Relaxed structures: InSe

Sheets with different numbers of (001) layers were taken from layered InSe, stacked as in the bulk. Each sheet stands free in vacuum, and its atoms and in-plane lattice relaxed.

InSe (C2/m), relaxed in LDA:
{"group": "C2/m", "cell": {"a": 11.676, "b": 4.084, "c": 4.424, "beta": 110.66}, "sites": [["In", "4i", 0.115, 0, 0.98], ["Se", "4i", 0.1527, 0.5, 0.6326]]}

A sheet of InSe (C2/m), 1 layer, relaxed in LDA:
4
Lattice="3.9673 0 0 -1.9837 5.4798 0 0 0 16.0851" pbc="T T F"
Se 1.984 2.375 6.37
In 0 1.327 7.727
In 1.984 4.153 8.358
Se 0 3.105 9.715

A sheet of InSe (C2/m), 1 layer, relaxed in r2SCAN+D4:
4
Lattice="4.0403 0 0 -2.0202 5.5451 0 0 0 16.0851" pbc="T T F"
Se 2.02 2.402 6.357
In 0 1.346 7.71
In 2.02 4.199 8.375
Se 0 3.143 9.728

A sheet of InSe (C2/m), 2 layers, relaxed in LDA:
8
Lattice="4.01 0 0 -2.005 5.6406 0 0 0 20.2969" pbc="T T F"
Se 2.005 2.455 6.328
In 0 1.403 7.681
In 2.005 4.348 8.188
Se 0 3.304 9.552
Se 2.005 0.819 10.745
In 2.005 5.416 12.109
In 2.005 2.72 12.616
Se 0 1.668 13.969

A sheet of InSe (C2/m), 2 layers, relaxed in r2SCAN+D4:
8
Lattice="4.0572 0 0 -2.0286 5.6783 0 0 0 20.2969" pbc="T T F"
Se 2.029 2.526 6.077
In 0 1.461 7.43
In 2.029 4.413 8
Se 0 3.345 9.348
Se 2.029 0.806 10.949
In 2.029 5.416 12.297
In 2.029 2.69 12.867
Se 0 1.625 14.22

A sheet of InSe (C2/m), 3 layers, relaxed in r2SCAN+D3(BJ):
12
Lattice="4.0633 0 0 -2.0317 5.7308 0 0 0 24.5087" pbc="T T F"
Se 2.032 2.6 5.91
In 0 1.532 7.264
In 2.032 4.518 7.8
Se 0 3.45 9.15
Se 2.032 0.88 10.655
In 2.032 5.552 12.019
In 2.032 2.827 12.49
Se 0 1.768 13.853
Se 0 4.929 15.358
In 2.032 3.861 16.709
In 2.032 1.116 17.245
Se 0 0.049 18.599

A sheet of InSe (C2/m), 3 layers, relaxed in LDA:
12
Lattice="4.0303 0 0 -2.0152 5.6979 0 0 0 24.5087" pbc="T T F"
Se 2.015 2.486 6.321
In 0 1.435 7.671
In 2.015 4.416 8.143
Se 0 3.374 9.506
Se 2.015 0.833 10.676
In 2.015 5.517 12.077
In 2.015 2.814 12.431
Se 0 1.8 13.832
Se 0 4.957 15.002
In 2.015 3.915 16.366
In 2.015 1.198 16.838
Se 0 0.147 18.188

A sheet of InSe (C2/m), 3 layers, relaxed in r2SCAN+D4:
12
Lattice="4.0708 0 0 -2.0354 5.7341 0 0 0 24.5087" pbc="T T F"
Se 2.035 2.598 5.885
In 0 1.532 7.237
In 2.035 4.519 7.774
Se 0 3.452 9.123
Se 2.035 0.881 10.655
In 2.035 5.556 12.016
In 2.035 2.828 12.492
Se 0 1.769 13.853
Se 0 4.932 15.385
In 2.035 3.865 16.734
In 2.035 1.117 17.271
Se 0 0.051 18.624
